Relaxed structures: Ba4As

In Ba4As, one Ba atom in 28 (12-fold site) was replaced by Rb, Sr or La. All runs used one cell of 35 atoms, in which the atoms and the lattice relaxed.

Ba4As (R-3m), relaxed in r2SCAN:
{"group": "R-3m", "cell": {"a": 9.285, "c": 11.367}, "sites": [["As", "3b", 0, 0, 0.5], ["Ba", "3a", 0, 0, 0], ["Ba", "9e", 0, 0.5, 0]]}

Ba4As (R-3m), relaxed in PBEsol:
{"group": "R-3m", "cell": {"a": 9.102, "c": 11.142}, "sites": [["As", "3b", 0, 0, 0.5], ["Ba", "3a", 0, 0, 0], ["Ba", "9e", 0, 0.5, 0]]}

Ba4As (R-3m), relaxed in HSE06:
{"group": "R-3m", "cell": {"a": 9.307, "c": 11.382}, "sites": [["As", "3b", 0, 0, 0.5], ["Ba", "3a", 0, 0, 0], ["Ba", "9e", 0, 0.5, 0]]}

Rb substituting for Ba (12-fold site) in Ba4As (R-3m), 1 in 28, relaxed in r2SCAN:
{"group": "R-3", "cell": {"a": 24.587, "c": 11.384}, "sites": [["As", "3b", 0, 0, 0.5], ["As", "18f", 0.0475, 0.238, 0.1666], ["Ba", "9e", 0, 0.5, 0], ["Ba", "18f", 0.024, 0.6178, 0.334], ["Ba", "18f", 0.0241, 0.1202, 0.3367], ["Ba", "18f", 0.0469, 0.2402, 0.6658], ["Ba", "18f", 0.0721, 0.8565, 0.9993], ["Rb", "3a", 0, 0, 0]]}

Rb substituting for Ba (12-fold site) in Ba4As (R-3m), 1 in 28, relaxed in PBEsol:
{"group": "R-3", "cell": {"a": 24.118, "c": 11.16}, "sites": [["As", "3b", 0, 0, 0.5], ["As", "18f", 0.0476, 0.238, 0.1664], ["Ba", "9e", 0, 0.5, 0], ["Ba", "18f", 0.0242, 0.6185, 0.3332], ["Ba", "18f", 0.0242, 0.1205, 0.3373], ["Ba", "18f", 0.0472, 0.2394, 0.6672], ["Ba", "18f", 0.0724, 0.856, 0.9991], ["Rb", "3a", 0, 0, 0]]}

Rb substituting for Ba (12-fold site) in Ba4As (R-3m), 1 in 28, relaxed in HSE06:
{"group": "R-3", "cell": {"a": 24.648, "c": 11.405}, "sites": [["As", "3b", 0, 0, 0.5], ["As", "18f", 0.0475, 0.2378, 0.1664], ["Ba", "9e", 0, 0.5, 0], ["Ba", "18f", 0.0239, 0.1204, 0.3373], ["Ba", "18f", 0.0239, 0.6175, 0.3345], ["Ba", "18f", 0.0466, 0.2401, 0.665], ["Ba", "18f", 0.0724, 0.8563, 0.999], ["Rb", "3a", 0, 0, 0]]}

Sr substituting for Ba (12-fold site) in Ba4As (R-3m), 1 in 28, relaxed in r2SCAN:
{"group": "R-3", "cell": {"a": 24.559, "c": 11.35}, "sites": [["As", "3b", 0, 0, 0.5], ["As", "18f", 0.0477, 0.2386, 0.1671], ["Ba", "9e", 0, 0.5, 0], ["Ba", "18f", 0.0235, 0.6188, 0.3343], ["Ba", "18f", 0.0236, 0.1181, 0.3307], ["Ba", "18f", 0.0478, 0.2387, 0.6647], ["Ba", "18f", 0.0707, 0.8584, 0.0002], ["Sr", "3a", 0, 0, 0]]}

Sr substituting for Ba (12-fold site) in Ba4As (R-3m), 1 in 28, relaxed in PBEsol:
{"group": "R-3", "cell": {"a": 24.07, "c": 11.14}, "sites": [["As", "3b", 0, 0, 0.5], ["As", "18f", 0.0477, 0.2384, 0.1669], ["Ba", "9e", 0, 0.5, 0], ["Ba", "18f", 0.0235, 0.6193, 0.3338], ["Ba", "18f", 0.0238, 0.1182, 0.3307], ["Ba", "18f", 0.0485, 0.2382, 0.6657], ["Ba", "18f", 0.0707, 0.8579, 0.0006], ["Sr", "3a", 0, 0, 0]]}

Sr substituting for Ba (12-fold site) in Ba4As (R-3m), 1 in 28, relaxed in HSE06:
{"group": "R-3", "cell": {"a": 24.612, "c": 11.367}, "sites": [["As", "3b", 0, 0, 0.5], ["As", "18f", 0.0477, 0.2384, 0.167], ["Ba", "9e", 0, 0.5, 0], ["Ba", "18f", 0.0235, 0.6188, 0.3343], ["Ba", "18f", 0.0237, 0.118, 0.3307], ["Ba", "18f", 0.0479, 0.2387, 0.6647], ["Ba", "18f", 0.0707, 0.8583, 0.0002], ["Sr", "3a", 0, 0, 0]]}

La substituting for Ba (12-fold site) in Ba4As (R-3m), 1 in 28, relaxed in r2SCAN:
{"group": "R-3", "cell": {"a": 24.49, "c": 11.327}, "sites": [["As", "3b", 0, 0, 0.5], ["As", "18f", 0.0478, 0.2384, 0.1673], ["Ba", "9e", 0, 0.5, 0], ["Ba", "18f", 0.0223, 0.6171, 0.3386], ["Ba", "18f", 0.0225, 0.1161, 0.3262], ["Ba", "18f", 0.0469, 0.2387, 0.6584], ["Ba", "18f", 0.0694, 0.8604, 0.0009], ["La", "3a", 0, 0, 0]]}

La substituting for Ba (12-fold site) in Ba4As (R-3m), 1 in 28, relaxed in PBEsol:
{"group": "R-3", "cell": {"a": 23.963, "c": 11.096}, "sites": [["As", "3b", 0, 0, 0.5], ["As", "18f", 0.0477, 0.2389, 0.1683], ["Ba", "9e", 0, 0.5, 0], ["Ba", "18f", 0.0211, 0.6165, 0.341], ["Ba", "18f", 0.0221, 0.1148, 0.3228], ["Ba", "18f", 0.047, 0.2379, 0.6544], ["Ba", "18f", 0.0684, 0.862, 0.0016], ["La", "3a", 0, 0, 0]]}

La substituting for Ba (12-fold site) in Ba4As (R-3m), 1 in 28, relaxed in HSE06:
{"group": "R-3", "cell": {"a": 24.546, "c": 11.349}, "sites": [["As", "3b", 0, 0, 0.5], ["As", "18f", 0.0478, 0.2383, 0.1669], ["Ba", "9e", 0, 0.5, 0], ["Ba", "18f", 0.0227, 0.6183, 0.3367], ["Ba", "18f", 0.023, 0.1162, 0.3261], ["Ba", "18f", 0.0479, 0.2386, 0.661], ["Ba", "18f", 0.0693, 0.8601, 0.0011], ["La", "3a", 0, 0, 0]]}
